KBaNiO3 (Cmce)

The starting structure is that of KBaFeO3 (Cmce), with Fe replaced by Ni.

VASP relaxed the atoms and the lattice in PBE+U, with PBE PAW potentials (O, K_sv, Ni_pv, Ba_sv_GW), a 520 eV cutoff, Gaussian smearing of 0.05 eV, U = 6.2 eV on Ni d and 5×5×2 k-points along the computed cell's own vectors. r2SCAN was run once at that geometry, with no U, from the same starting spins. The spins are collinear and spin–orbit coupling is left out, so no moment has an orbital part. An atom's moment is the part within a sphere round it, so the atoms' moments needn't add up to the cell's. In a test, such moments on V to Ni lay typically 0.2 to 0.4 μB from measured ordered moments. In a test, a search of spin orders like the one below ended with antiparallel spins for three in four known antiferromagnets, and with parallel ones for seven in eight ferromagnets.

Computing times, on virtual CPUs of a shared Intel Xeon server
Method | k-points | Work | Runs | Total CPU time
PBE+U (VASP) | 5×5×2 | 1 cell of 24 atoms, relaxed | 18 | 20 h
r2SCAN (VASP) | 5×5×2 | 1 cell of 24 atoms, fixed geometry | 1 | 2 h
A total includes any relaxation, mostly from another method's geometry, and further runs for band edges, spin states, other properties or references, whose cells and meshes can differ.

The PBE+U formation energy is against the pure elements, each relaxed by the same method but with no U on Ni. It includes the fitted corrections of Wang et al. (2021) that the Materials Project uses: −0.687 eV for each O and −2.541 eV for each Ni. In a test on known compounds, such values lay typically 0.05 eV per atom from measured enthalpies, and over 0.18 in one case of ten. It doesn't show whether the crystal is stable against other compounds.

The crystal is orthorhombic (Cmce). Its 24-atom cell in extended XYZ format, in Å:
24
Lattice="2.8917 -5.7757 0 2.8917 5.7757 0 0 0 12.7627" pbc="T T T"
O 1.446 -2.665 3.191
O 1.446 2.665 9.572
O 4.337 2.665 9.572
O 4.337 -2.665 3.191
O 2.892 -4.902 4.786
O 2.892 4.902 7.977
O 2.892 -0.873 11.167
O 2.892 3.786 0.649
O 2.892 -1.989 5.732
O 2.892 1.989 7.03
O 2.892 -3.786 12.114
O 2.892 0.873 1.595
K 2.892 -5.224 1.838
K 2.892 5.224 10.925
K 2.892 -0.551 8.219
K 2.892 0.551 4.544
Ni 2.892 -2.64 10.673
Ni 2.892 3.135 8.471
Ni 2.892 2.64 2.09
Ni 2.892 -3.135 4.292
Ba 2.892 4.1 5.329
Ba 2.892 1.676 11.71
Ba 2.892 -1.676 1.052
Ba 2.892 -4.1 7.434

Spin moments in μB, in the same order of atoms:
PBE+U: 0.00 0.00 0.00 0.00 0.22 −0.22 0.22 −0.22 0.22 −0.22 0.22 −0.22 0.00 0.00 0.00 0.00 1.97 −1.97 −1.97 1.97 0.01 0.01 −0.01 −0.01
r2SCAN: 0.00 0.00 0.00 0.00 0.25 −0.25 0.25 −0.25 0.25 −0.25 0.25 −0.25 0.00 0.00 0.00 0.00 1.76 −1.76 −1.76 1.76 0.01 0.01 −0.01 −0.01

Property | Method and value
Net spin moment of the 24-atom cell | PBE+U gives 0.00 μB, r2SCAN gives 0.00 μB
Formation energy | PBE+U gives −1.871 eV/atom
Volume | PBE+U gives 17.76 Å³ per atom

In PBE+U the state given has antiparallel spins that cancel, and a gap at the computed k-points. Its spins started with sizes of 1 μB on Ni. The crystal was first relaxed from a start with parallel spins, and two other patterns of signs were then tried at that geometry. The lower lay 128 meV per atom of Ni below the first state, so it was relaxed in its turn and is the one given. The first had parallel spins, with a net moment of 12.00 μB for this cell. An order that wasn't tried may lie lower. The relaxation kept the symmetry of the atoms and their starting spins. Any distortions of under 0.02 Å were then averaged out.